Relaxed structures: VPdS2

Films of VPdS2 with (11-20) faces were cut to different thicknesses. Each has the bulk's composition, and bare surfaces. Indices refer to the conventional cell of the ordered crystal (P-6m2). The in-plane lattice was held at the bulk's, and all atoms relaxed.

The (11-20) surface of VPdS2 (P-6m2), 4.6 Å film, relaxed in r2SCAN:
12
Lattice="7.5077 0 0 0 5.4217 0 0 0 16.0607" pbc="T T F"
S 2.239 2.694 6.323
S 5.269 2.694 6.323
Pd 0 2.793 6.72
V 3.754 4.281 6.81
Pd 0 0.11 8.03
S 2.23 0.093 8.03
S 5.278 0.093 8.03
V 3.754 1.888 8.03
Pd 0 2.793 9.34
V 3.754 4.281 9.251
S 2.239 2.694 9.738
S 5.269 2.694 9.738

The (11-20) surface of VPdS2 (P-6m2), 4.6 Å film, relaxed in PBEsol:
12
Lattice="7.4894 0 0 0 5.3017 0 0 0 16.0607" pbc="T T F"
S 2.232 2.638 6.373
S 5.257 2.638 6.373
Pd 0 2.721 6.725
V 3.745 4.23 6.788
Pd 0 0.096 8.03
S 2.208 0.077 8.03
S 5.282 0.077 8.03
V 3.745 1.802 8.03
Pd 0 2.721 9.336
V 3.745 4.23 9.272
S 2.232 2.638 9.688
S 5.257 2.638 9.688

The (11-20) surface of VPdS2 (P-6m2), 6.1 Å film, relaxed in r2SCAN:
16
Lattice="7.5077 0 0 0 5.4217 0 0 0 17.5911" pbc="T T F"
S 2.197 2.703 6.354
S 5.311 2.703 6.354
V 3.754 4.233 6.731
Pd 0 2.789 6.854
Pd 0 0.048 7.997
S 2.279 0.055 7.964
S 5.229 0.055 7.964
V 3.754 1.871 7.983
Pd 0 2.759 9.595
S 2.279 2.766 9.627
S 5.229 2.766 9.627
V 3.754 4.582 9.609
Pd 0 0.078 10.737
V 3.754 1.522 10.86
S 2.197 5.414 11.237
S 5.311 5.414 11.237

The (11-20) surface of VPdS2 (P-6m2), 6.1 Å film, relaxed in PBEsol:
16
Lattice="7.4894 0 0 0 5.3017 0 0 0 17.5911" pbc="T T F"
S 2.212 2.649 6.416
S 5.277 2.649 6.416
V 3.745 4.248 6.717
Pd 0 2.708 6.851
Pd 0 0.034 8.025
S 2.252 0.029 8.003
S 5.238 0.029 8.003
V 3.745 1.793 8.015
Pd 0 2.685 9.566
S 2.252 2.679 9.588
S 5.238 2.679 9.588
V 3.745 4.443 9.576
Pd 0 0.057 10.74
V 3.745 1.597 10.874
S 2.212 5.3 11.175
S 5.277 5.3 11.175

The (11-20) surface of VPdS2 (P-6m2), 7.7 Å film, relaxed in r2SCAN:
20
Lattice="7.5077 0 0 0 5.4217 0 0 0 19.1215" pbc="T T F"
S 2.192 2.709 6.318
S 5.315 2.709 6.318
V 3.754 4.224 6.694
Pd 0 2.795 6.838
S 2.28 0.047 7.971
S 5.228 0.047 7.971
V 3.754 1.883 7.966
Pd 0 0.023 8.094
Pd 0 2.736 9.561
S 2.29 2.724 9.561
S 5.218 2.724 9.561
V 3.754 4.51 9.561
Pd 0 0.023 11.028
S 2.28 0.047 11.151
S 5.228 0.047 11.151
V 3.754 1.883 11.155
Pd 0 2.795 12.283
V 3.754 4.224 12.427
S 2.192 2.709 12.803
S 5.315 2.709 12.803

The (11-20) surface of VPdS2 (P-6m2), 7.7 Å film, relaxed in PBEsol:
20
Lattice="7.4894 0 0 0 5.3017 0 0 0 19.1215" pbc="T T F"
S 2.204 2.654 6.407
S 5.286 2.654 6.407
V 3.745 4.23 6.699
Pd 0 2.711 6.868
S 2.255 0.03 8.009
S 5.235 0.03 8.009
V 3.745 1.808 8.009
Pd 0 0.018 8.12
Pd 0 2.667 9.561
S 2.269 2.651 9.561
S 5.221 2.651 9.561
V 3.745 4.407 9.561
Pd 0 0.018 11.001
S 2.255 0.03 11.113
S 5.235 0.03 11.113
V 3.745 1.808 11.112
Pd 0 2.711 12.253
V 3.745 4.23 12.422
S 2.204 2.654 12.715
S 5.286 2.654 12.715

The (11-20) surface of VPdS2 (P-6m2), 9.2 Å film, relaxed in r2SCAN:
24
Lattice="7.5077 0 0 0 5.4217 0 0 0 20.6518" pbc="T T F"
S 2.177 2.71 6.318
S 5.331 2.71 6.318
V 3.754 4.199 6.678
Pd 0 2.796 6.9
S 2.278 0.054 7.927
S 5.23 0.054 7.927
V 3.754 1.878 7.936
Pd 0 0.044 8.068
V 3.754 4.518 9.513
Pd 0 2.717 9.649
S 2.298 2.714 9.578
S 5.21 2.714 9.578
Pd 0 0.006 11.003
S 2.298 0.003 11.074
S 5.21 0.003 11.074
V 3.754 1.807 11.139
Pd 0 2.754 12.584
S 2.278 2.765 12.725
S 5.23 2.765 12.725
V 3.754 4.589 12.716
Pd 0 0.085 13.752
V 3.754 1.488 13.974
S 2.177 5.421 14.334
S 5.331 5.421 14.334

The (11-20) surface of VPdS2 (P-6m2), 9.2 Å film, relaxed in PBEsol:
24
Lattice="7.4894 0 0 0 5.3017 0 0 0 20.6518" pbc="T T F"
S 2.185 2.66 6.415
S 5.304 2.66 6.415
V 3.745 4.199 6.708
Pd 0 2.715 6.939
S 2.253 0.041 7.988
S 5.236 0.041 7.988
V 3.745 1.811 7.995
Pd 0 0.036 8.132
V 3.745 4.413 9.532
S 2.277 2.644 9.582
S 5.213 2.644 9.582
Pd 0 2.646 9.655
Pd 0 5.297 10.997
V 3.745 1.762 11.12
S 2.277 5.295 11.07
S 5.213 5.295 11.07
Pd 0 2.687 12.519
S 2.253 2.691 12.664
S 5.236 2.691 12.664
V 3.745 4.461 12.657
Pd 0 0.065 13.713
V 3.745 1.548 13.944
S 2.185 0.009 14.237
S 5.304 0.009 14.237
